Relaxed structures: InAu3Sb

Superlattices of InAu3Sb and InAg3Sb were built with (100) interfaces. Each has n planes of Au and then n of Ag, and n was varied. Indices refer to the conventional cell of the ordered crystal (Pmmn). Each stands free: its atoms and lattice relaxed, so the two kinds of layer share one in-plane lattice. The two pure crystals are given unstrained, in the same structure.

In2Ag3Au3Sb2 (Pmm2), 1 + 1 superlattice, relaxed in PBEsol (VASP):
{"group": "Pmm2", "cell": {"a": 3.518, "b": 5.766, "c": 10.077}, "sites": [["Ag", "1a", 0, 0, 0.8766], ["Ag", "2g", 0, 0.2469, 0.2948], ["Au", "1d", 0.5, 0.5, 0.1229], ["Au", "2h", 0.5, 0.2524, 0.7047], ["In", "1a", 0, 0, 0.5356], ["In", "1d", 0.5, 0.5, 0.4666], ["Sb", "1b", 0, 0.5, 0.8978], ["Sb", "1c", 0.5, 0, 0.1014]]}

In2Ag3Au3Sb2 (P21/m), 2 + 2 superlattice, relaxed in PBEsol (VASP) (doubtful: it relaxed to a cell whose proportions differ from the given one's by over 8%):
{"group": "P2_1/m", "cell": {"a": 7.096, "b": 5.834, "c": 9.864, "beta": 91.14}, "sites": [["Ag", "2e", 0.333, 0.25, 0.8865], ["Ag", "4f", 0.4076, 0.5009, 0.2761], ["Au", "2e", 0.1016, 0.75, 0.1358], ["Au", "4f", 0.1469, 0.5093, 0.6881], ["In", "2e", 0.1413, 0.75, 0.4433], ["In", "2e", 0.376, 0.25, 0.5174], ["Sb", "2e", 0.1043, 0.25, 0.1244], ["Sb", "2e", 0.364, 0.75, 0.9244]]}

InAg3Sb (Pmmn), relaxed in PBEsol (VASP):
{"group": "Pmmn", "origin": 2, "cell": {"a": 3.26, "b": 5.782, "c": 10.686}, "sites": [["Ag", "2a", 0.25, 0.25, 0.8793], ["Ag", "4e", 0.25, 0.0008, 0.2956], ["In", "2a", 0.25, 0.25, 0.5245], ["Sb", "2b", 0.25, 0.75, 0.8948]]}
